Relaxed structures: Ag2H6N2IBr

In Ag2H6N2IBr, every N atom was replaced by P or As. Each began in the structure of Ag2H6N2IBr, and the atoms and the lattice relaxed within its symmetry.

Ag2H6N2IBr (Pm), relaxed in r2SCAN+D4 (our DFT code):
{"group": "Pm", "cell": {"a": 4.374, "b": 5.922, "c": 6.861, "beta": 97.07}, "sites": [["Ag", "1a", 0.16, 0, 0.0333], ["Ag", "1b", 0.8675, 0.5, 0.9809], ["Br", "1b", 0.4786, 0.5, 0.2344], ["H", "1a", 0.1155, 0, 0.4298], ["H", "1b", 0.8593, 0.5, 0.5789], ["H", "2c", 0.1691, 0.3621, 0.6727], ["H", "2c", 0.8181, 0.1383, 0.3176], ["I", "1a", 0.5538, 0, 0.7626], ["N", "1a", 0.9542, 0, 0.3097], ["N", "1b", 0.0365, 0.5, 0.6898]]}

Ag2H6N2IBr (Pm), relaxed in mBEEF (VASP) (doubtful: it relaxed to a cell whose proportions differ from the given one's by over 8%):
{"group": "Pm", "cell": {"a": 4.73, "b": 6.636, "c": 6.815, "beta": 94.79}, "sites": [["Ag", "1a", 0.1444, 0, 0.0305], ["Ag", "1b", 0.8543, 0.5, 0.9705], ["Br", "1b", 0.5766, 0.5, 0.2612], ["H", "1a", 0.0531, 0, 0.4186], ["H", "1b", 0.9293, 0.5, 0.5811], ["H", "2c", 0.194, 0.3767, 0.6958], ["H", "2c", 0.7927, 0.124, 0.2996], ["I", "1a", 0.4828, 0, 0.7492], ["N", "1a", 0.9184, 0, 0.2942], ["N", "1b", 0.0677, 0.5, 0.7041]]}

Ag2H6N2IBr (Pm), relaxed in optB88-vdW (CP2K):
{"group": "Pm", "cell": {"a": 4.423, "b": 6.022, "c": 6.869, "beta": 96.99}, "sites": [["Ag", "1a", 0.1586, 0, 0.0363], ["Ag", "1b", 0.8657, 0.5, 0.9777], ["Br", "1b", 0.4881, 0.5, 0.2397], ["H", "1a", 0.1041, 0, 0.4343], ["H", "1b", 0.8716, 0.5, 0.5731], ["H", "2c", 0.1783, 0.363, 0.6729], ["H", "2c", 0.8092, 0.1376, 0.318], ["I", "1a", 0.5471, 0, 0.7575], ["N", "1a", 0.9456, 0, 0.3116], ["N", "1b", 0.0443, 0.5, 0.688]]}

Ag2H6P2IBr (Pm), relaxed in PBEsol (our DFT code):
{"group": "Pm", "cell": {"a": 4.255, "b": 6.243, "c": 7.822, "beta": 91.15}, "sites": [["Ag", "1a", 0.057, 0, 0.007], ["Ag", "1b", 0.9291, 0.5, 0.9983], ["Br", "1a", 0.5647, 0, 0.2067], ["H", "1a", 0.2942, 0, 0.6024], ["H", "1b", 0.7158, 0.5, 0.4072], ["H", "2c", 0.1493, 0.3271, 0.3748], ["H", "2c", 0.8576, 0.1728, 0.6242], ["I", "1b", 0.4239, 0.5, 0.7772], ["P", "1a", 0.0217, 0, 0.7052], ["P", "1b", 0.9798, 0.5, 0.298]]}

Ag2H6P2IBr (Pm), relaxed in optB88-vdW (CP2K):
{"group": "Pm", "cell": {"a": 4.316, "b": 6.383, "c": 7.927, "beta": 91.14}, "sites": [["Ag", "1a", 0.0704, 0, 0.0017], ["Ag", "1b", 0.9152, 0.5, 0.006], ["Br", "1a", 0.5745, 0, 0.209], ["H", "1a", 0.2695, 0, 0.5891], ["H", "1b", 0.7411, 0.5, 0.42], ["H", "2c", 0.1636, 0.3317, 0.3787], ["H", "2c", 0.8437, 0.1676, 0.6184], ["I", "1b", 0.4135, 0.5, 0.7774], ["P", "1a", 0.0088, 0, 0.6946], ["P", "1b", 0.9924, 0.5, 0.308]]}

Ag2H6As2IBr (Pm), unstable to distortion according to a learned potential, relaxed in PBEsol (our DFT code):
{"group": "Pm", "cell": {"a": 4.316, "b": 5.999, "c": 8.614, "beta": 104.32}, "sites": [["Ag", "1a", 0.0618, 0, 0.991], ["Ag", "1b", 0.9578, 0.5, 0.015], ["As", "1a", 0.8943, 0, 0.6897], ["As", "1b", 0.1022, 0.5, 0.3128], ["Br", "1a", 0.6526, 0, 0.1705], ["H", "1a", 0.1425, 0, 0.5915], ["H", "1b", 0.8475, 0.5, 0.4067], ["H", "2c", 0.3005, 0.3102, 0.4046], ["H", "2c", 0.6921, 0.1902, 0.5993], ["I", "1b", 0.3561, 0.5, 0.8151]]}

Ag2H6As2IBr (Pm), unstable to distortion according to a learned potential, relaxed in r2SCAN+D4 (our DFT code):
{"group": "Pm", "cell": {"a": 4.337, "b": 6.102, "c": 8.559, "beta": 101.95}, "sites": [["Ag", "1a", 0.0492, 0, 0.9896], ["Ag", "1b", 0.9584, 0.5, 0.0176], ["As", "1a", 0.9142, 0, 0.6852], ["As", "1b", 0.0825, 0.5, 0.3167], ["Br", "1a", 0.6283, 0, 0.176], ["H", "1a", 0.174, 0, 0.5931], ["H", "1b", 0.8246, 0.5, 0.4097], ["H", "2c", 0.2704, 0.3147, 0.4053], ["H", "2c", 0.7277, 0.1849, 0.5944], ["I", "1b", 0.3727, 0.5, 0.8127]]}

Ag2H6As2IBr (Pm), unstable to distortion according to a learned potential, relaxed in optB88-vdW (CP2K):
{"group": "Pm", "cell": {"a": 4.383, "b": 6.106, "c": 8.645, "beta": 101.29}, "sites": [["Ag", "1a", 0.0644, 0, 0.9869], ["Ag", "1b", 0.9375, 0.5, 0.022], ["As", "1a", 0.8981, 0, 0.6791], ["As", "1b", 0.0981, 0.5, 0.3229], ["Br", "1a", 0.637, 0, 0.1736], ["H", "1a", 0.1466, 0, 0.5784], ["H", "1b", 0.8579, 0.5, 0.428], ["H", "2c", 0.2943, 0.3134, 0.4062], ["H", "2c", 0.7067, 0.1861, 0.591], ["I", "1b", 0.3585, 0.5, 0.8148]]}
